Relaxed structures: RhBiSe

Hydrostatic pressure was applied to RhBiSe. The atoms and the lattice relaxed at each pressure.

RhBiSe (P213), relaxed in LDA (GPAW):
{"group": "P2_13", "cell": {"a": 6.239}, "sites": [["Bi", "4a", 0.1301, 0.6301, 0.8699], ["Rh", "4a", 0.0147, 0.0147, 0.0147], ["Se", "4a", 0.1227, 0.8773, 0.3773]]}

RhBiSe (P213), relaxed in revTPSS (VASP):
{"group": "P2_13", "cell": {"a": 6.295}, "sites": [["Bi", "4a", 0.1314, 0.6314, 0.8686], ["Rh", "4a", 0.0141, 0.0141, 0.0141], ["Se", "4a", 0.1232, 0.8768, 0.3768]]}

RhBiSe (P213), at 1.5 GPa, relaxed in HSE06 (VASP):
{"group": "P2_13", "cell": {"a": 6.266}, "sites": [["Bi", "4a", 0.1291, 0.6291, 0.8709], ["Rh", "4a", 0.0139, 0.0139, 0.0139], ["Se", "4a", 0.1216, 0.8784, 0.3784]]}

RhBiSe (P213), at 1.5 GPa, relaxed in PBEsol (VASP):
{"group": "P2_13", "cell": {"a": 6.256}, "sites": [["Bi", "4a", 0.1306, 0.6306, 0.8694], ["Rh", "4a", 0.0159, 0.0159, 0.0159], ["Se", "4a", 0.1229, 0.8771, 0.3771]]}

RhBiSe (P213), at 1.5 GPa, relaxed in r2SCAN (VASP):
{"group": "P2_13", "cell": {"a": 6.316}, "sites": [["Bi", "4a", 0.1291, 0.6291, 0.8709], ["Rh", "4a", 0.0133, 0.0133, 0.0133], ["Se", "4a", 0.122, 0.878, 0.378]]}

RhBiSe (P213), at 1.5 GPa, relaxed in revTPSS (VASP):
{"group": "P2_13", "cell": {"a": 6.269}, "sites": [["Bi", "4a", 0.1315, 0.6315, 0.8685], ["Rh", "4a", 0.0143, 0.0143, 0.0143], ["Se", "4a", 0.1233, 0.8767, 0.3767]]}

RhBiSe (P213), at 3 GPa, relaxed in HSE06 (VASP):
{"group": "P2_13", "cell": {"a": 6.242}, "sites": [["Bi", "4a", 0.1292, 0.6292, 0.8708], ["Rh", "4a", 0.0141, 0.0141, 0.0141], ["Se", "4a", 0.1217, 0.8783, 0.3783]]}

RhBiSe (P213), at 3 GPa, relaxed in PBEsol (VASP):
{"group": "P2_13", "cell": {"a": 6.232}, "sites": [["Bi", "4a", 0.1307, 0.6307, 0.8693], ["Rh", "4a", 0.0161, 0.0161, 0.0161], ["Se", "4a", 0.123, 0.877, 0.377]]}

RhBiSe (P213), at 3 GPa, relaxed in revTPSS (VASP):
{"group": "P2_13", "cell": {"a": 6.244}, "sites": [["Bi", "4a", 0.1316, 0.6316, 0.8684], ["Rh", "4a", 0.0146, 0.0146, 0.0146], ["Se", "4a", 0.1234, 0.8766, 0.3766]]}

RhBiSe (P213), at 6 GPa, relaxed in HSE06 (VASP):
{"group": "P2_13", "cell": {"a": 6.198}, "sites": [["Bi", "4a", 0.1296, 0.6296, 0.8704], ["Rh", "4a", 0.0147, 0.0147, 0.0147], ["Se", "4a", 0.1218, 0.8782, 0.3782]]}

RhBiSe (P213), at 6 GPa, relaxed in PBEsol (VASP):
{"group": "P2_13", "cell": {"a": 6.188}, "sites": [["Bi", "4a", 0.1308, 0.6309, 0.8691], ["Rh", "4a", 0.0165, 0.0165, 0.0165], ["Se", "4a", 0.1231, 0.8769, 0.3769]]}

RhBiSe (P213), at 6 GPa, relaxed in r2SCAN (VASP):
{"group": "P2_13", "cell": {"a": 6.243}, "sites": [["Bi", "4a", 0.1298, 0.6298, 0.8702], ["Rh", "4a", 0.0143, 0.0143, 0.0143], ["Se", "4a", 0.1221, 0.8779, 0.3779]]}

RhBiSe (P213), at 6 GPa, relaxed in LDA (GPAW):
{"group": "P2_13", "cell": {"a": 6.152}, "sites": [["Bi", "4a", 0.1305, 0.6305, 0.8695], ["Rh", "4a", 0.0155, 0.0155, 0.0155], ["Se", "4a", 0.1229, 0.8771, 0.3771]]}

RhBiSe (P213), at 6 GPa, relaxed in revTPSS (VASP):
{"group": "P2_13", "cell": {"a": 6.199}, "sites": [["Bi", "4a", 0.1318, 0.6318, 0.8682], ["Rh", "4a", 0.015, 0.015, 0.015], ["Se", "4a", 0.1236, 0.8764, 0.3764]]}
